Relaxed structures: LiSbTe2

In LiSbTe2, one Te atom in 16 was replaced by Se or Br. All runs used one cell of 32 atoms, in which the atoms and the lattice relaxed.

Se substituting for Te in LiSbTe2 (P-421m), 1 in 16, relaxed in PBEsol (VASP):
32
Lattice="-7.2408 7.2408 -0.0067 -7.3216 -7.3216 0 7.2854 0.0362 8.6685" pbc="T T T"
Li -3.602 -3.54 0.264
Li -0.121 -0.059 0.264
Te -5.183 -5.8 1.005
Te -9.435 -1.547 0.984
Se -2.127 -1.533 1.007
Te -5.16 1.499 1.02
Sb -7.312 -3.671 1.221
Sb -7.336 3.675 1.206
Sb -3.545 -0.116 2.964
Sb -10.928 -0.055 3.074
Te -5.729 -2.208 3.275
Te -8.807 2.115 3.275
Te -1.453 2.068 3.275
Te -5.775 5.147 3.275
Li -7.275 -0.064 4.241
Li -3.597 3.614 4.241
Li -3.659 -3.685 4.461
Li 0.024 -0.002 4.461
Te -5.1 1.439 5.204
Te -2.098 5.759 5.317
Te -2.13 -1.531 5.37
Te 2.173 1.488 5.439
Sb 0.013 -3.674 5.553
Sb 0.011 3.649 5.574
Sb -3.687 0.026 7.376
Sb 3.67 -0.009 7.491
Te -1.504 -5.195 7.636
Te 1.535 -2.156 7.636
Te -5.831 -2.113 7.63
Te -1.548 2.171 7.63
Li -3.677 -3.66 8.613
Li -0.001 0.016 8.613

Br substituting for Te in LiSbTe2 (P-421m), 1 in 16, relaxed in PBEsol (VASP):
32
Lattice="-7.4034 7.4034 0.0067 -7.3173 -7.3173 0 7.3562 -0.0389 8.6044" pbc="T T T"
Li -3.542 -3.553 0.13
Li -0.105 -0.117 0.13
Te -5.183 -5.793 0.979
Te -9.483 -1.493 1.038
Br -2.119 -1.54 1.006
Te -5.243 1.584 1.037
Sb -7.324 -3.652 1.201
Sb -7.3 3.642 1.218
Sb -11.045 0.069 3.049
Sb -3.789 0.131 3.22
Te -5.794 -2.14 3.285
Te -1.519 2.135 3.285
Te -8.915 2.219 3.292
Te -5.877 5.257 3.292
Li -3.64 -3.638 4.308
Li -7.376 0.041 4.257
Li -0.02 -0.019 4.308
Li -3.7 3.718 4.257
Te -5.2 1.541 5.335
Te 2.12 1.539 5.284
Te -2.198 5.856 5.3
Te -2.132 -1.527 5.36
Sb -0.013 -3.645 5.518
Sb -0.065 3.724 5.533
Sb 3.611 0.047 7.247
Sb -3.649 -0.009 7.435
Te -1.482 -5.249 7.59
Te 1.59 -2.177 7.59
Te -5.836 -2.1 7.601
Te -1.558 2.177 7.601
Li -3.644 -3.659 8.543
Li 0 -0.014 8.543
